Relaxed structures: Co2PBr

Films of Co2PBr with (11-20) faces were cut to different thicknesses. Each has the bulk's composition, and bare surfaces. Indices refer to the conventional cell of the ordered crystal (P-6m2). The in-plane lattice was held at the bulk's, and all atoms relaxed.

The (11-20) surface of Co2PBr (P-6m2), 4.9 Å film, relaxed in PBE (VASP):
12
Lattice="6.2959 0 0 0 5.6457 0 0 0 16.2595" pbc="T T F"
Br 3.148 5.599 5.629
P 0 3.189 6.482
Co 1.287 4.83 6.953
Co 5.009 4.83 6.953
P 0 0.47 8.13
Co 1.147 2.279 8.13
Co 5.149 2.279 8.13
Br 3.148 3.24 8.13
Co 1.287 4.83 9.307
Co 5.009 4.83 9.307
P 0 3.189 9.778
Br 3.148 5.599 10.631

The (11-20) surface of Co2PBr (P-6m2), 6.5 Å film, relaxed in PBE (VASP):
16
Lattice="6.2959 0 0 0 5.6457 0 0 0 17.8893" pbc="T T F"
Br 3.148 0.148 5.775
P 0 3.221 6.535
Co 1.433 4.686 7.144
Co 4.862 4.686 7.144
Co 1.173 2.161 8.053
Co 5.123 2.161 8.053
P 0 0.282 8.188
Br 3.148 3.357 8.178
Br 3.148 0.534 9.712
P 0 3.105 9.701
Co 1.173 4.984 9.836
Co 5.123 4.984 9.836
Co 1.433 1.863 10.745
Co 4.862 1.863 10.745
P 0 0.398 11.355
Br 3.148 2.97 12.115

The (11-20) surface of Co2PBr (P-6m2), 8.1 Å film, relaxed in PBE (VASP):
20
Lattice="6.2959 0 0 0 5.6457 0 0 0 19.519" pbc="T T F"
Br 3.148 0.078 5.682
P 0 3.178 6.545
Co 1.396 4.702 7.107
Co 4.9 4.702 7.107
Co 1.17 2.152 8.09
Co 5.126 2.152 8.09
Br 3.148 3.369 8.05
P 0 0.282 8.197
Br 3.148 0.602 9.76
P 0 3.004 9.76
Co 1.193 4.871 9.76
Co 5.103 4.871 9.76
P 0 0.282 11.322
Co 1.17 2.152 11.429
Co 5.126 2.152 11.429
Br 3.148 3.369 11.469
Co 1.396 4.702 12.412
Co 4.9 4.702 12.412
P 0 3.178 12.974
Br 3.148 0.078 13.837

The (11-20) surface of Co2PBr (P-6m2), 9.8 Å film, relaxed in PBE (VASP):
24
Lattice="6.2959 0 0 0 5.6457 0 0 0 21.1488" pbc="T T F"
Br 3.148 0.103 5.698
P 0 3.099 6.537
Co 1.373 4.655 7.067
Co 4.923 4.655 7.067
Br 3.148 3.415 8.015
Co 1.176 2.137 8.121
Co 5.12 2.137 8.121
P 0 0.242 8.208
Br 3.148 0.685 9.662
P 0 3.002 9.785
Co 1.199 4.872 9.777
Co 5.097 4.872 9.777
P 0 0.179 11.363
Co 1.199 2.049 11.372
Co 5.097 2.049 11.372
Br 3.148 3.508 11.487
P 0 3.064 12.941
Co 1.176 4.96 13.028
Co 5.12 4.96 13.028
Br 3.148 0.592 13.133
Co 1.373 1.832 14.082
Co 4.923 1.832 14.082
P 0 0.276 14.612
Br 3.148 2.926 15.451
